Relaxed structures: Zn3In2S6

One point defect at a time was put into Zn3In2S6: Zn vacancy (site 3 of 3); In vacancy (6-fold site). The perfect cell has 33 atoms. Its lattice was held, and the atoms relaxed.

A neutral Zn vacancy (site 3 of 3) in Zn3In2S6 (P3m1), 33-atom cell, spin-polarized, relaxed in r2SCAN+D3(BJ) (VASP):
{"group": "P31m", "cell": {"a": 6.678, "c": 18.126}, "sites": [["In", "3c", 0, 0.3343, 0.9484], ["In", "3c", 0, 0.6763, 0.5798], ["S", "1a", 0, 0, 0.0095], ["S", "1a", 0, 0, 0.3361], ["S", "1a", 0, 0, 0.6564], ["S", "2b", "1/3", "2/3", 0.0103], ["S", "2b", "1/3", "2/3", 0.3353], ["S", "2b", "1/3", "2/3", 0.6538], ["S", "3c", 0, 0.3273, 0.816], ["S", "3c", 0, 0.3332, 0.17], ["S", "3c", 0, 0.3388, 0.5016], ["Zn", "1a", 0, 0, 0.2051], ["Zn", "2b", "1/3", "2/3", 0.2045], ["Zn", "2b", "1/3", "2/3", 0.7812], ["Zn", "3c", 0, 0.334, 0.3747]]}

A neutral Zn vacancy (site 3 of 3) in Zn3In2S6 (P3m1), 33-atom cell, spin-polarized, relaxed in PBE+D3(BJ) (GPAW):
{"group": "P31m", "cell": {"a": 6.687, "c": 18.128}, "sites": [["In", "3c", 0, 0.3232, 0.4196], ["In", "3c", 0, 0.6663, 0.0511], ["S", "1a", 0, 0, 0.3418], ["S", "1a", 0, 0, 0.6646], ["S", "1a", 0, 0, 0.9886], ["S", "2b", "1/3", "2/3", 0.3455], ["S", "2b", "1/3", "2/3", 0.6654], ["S", "2b", "1/3", "2/3", 0.9886], ["S", "3c", 0, 0.661, 0.498], ["S", "3c", 0, 0.6668, 0.8327], ["S", "3c", 0, 0.6782, 0.1843], ["Zn", "1a", 0, 0, 0.7959], ["Zn", "2b", "1/3", "2/3", 0.2173], ["Zn", "2b", "1/3", "2/3", 0.7966], ["Zn", "3c", 0, 0.6663, 0.6255]]}

A neutral In vacancy (6-fold site) in Zn3In2S6 (P3m1), 33-atom cell, spin-polarized, relaxed in r2SCAN+D3(BJ) (VASP):
{"group": "P31m", "cell": {"a": 6.678, "c": 18.126}, "sites": [["In", "2b", "1/3", "2/3", 0.5788], ["In", "3c", 0, 0.6671, 0.9563], ["S", "3c", 0, 0.3216, 0.6503], ["S", "3c", 0, 0.3319, 0.3355], ["S", "3c", 0, 0.3338, 0.0146], ["S", "3c", 0, 0.6662, 0.5017], ["S", "3c", 0, 0.6668, 0.1671], ["S", "3c", 0, 0.669, 0.821], ["Zn", "3c", 0, 0.3337, 0.205], ["Zn", "3c", 0, 0.3387, 0.7714], ["Zn", "3c", 0, 0.6642, 0.3756]]}

A neutral In vacancy (6-fold site) in Zn3In2S6 (P3m1), 33-atom cell, spin-polarized, relaxed in PBE+D3(BJ) (GPAW):
{"group": "P31m", "cell": {"a": 6.687, "c": 18.128}, "sites": [["In", "2b", "1/3", "2/3", 0.4231], ["In", "3c", 0, 0.3329, 0.0433], ["S", "3c", 0, 0.3241, 0.497], ["S", "3c", 0, 0.3304, 0.1794], ["S", "3c", 0, 0.3332, 0.834], ["S", "3c", 0, 0.6662, 0.9836], ["S", "3c", 0, 0.6676, 0.6644], ["S", "3c", 0, 0.6813, 0.351], ["Zn", "3c", 0, 0.3353, 0.6232], ["Zn", "3c", 0, 0.6599, 0.2291], ["Zn", "3c", 0, 0.6664, 0.7951]]}
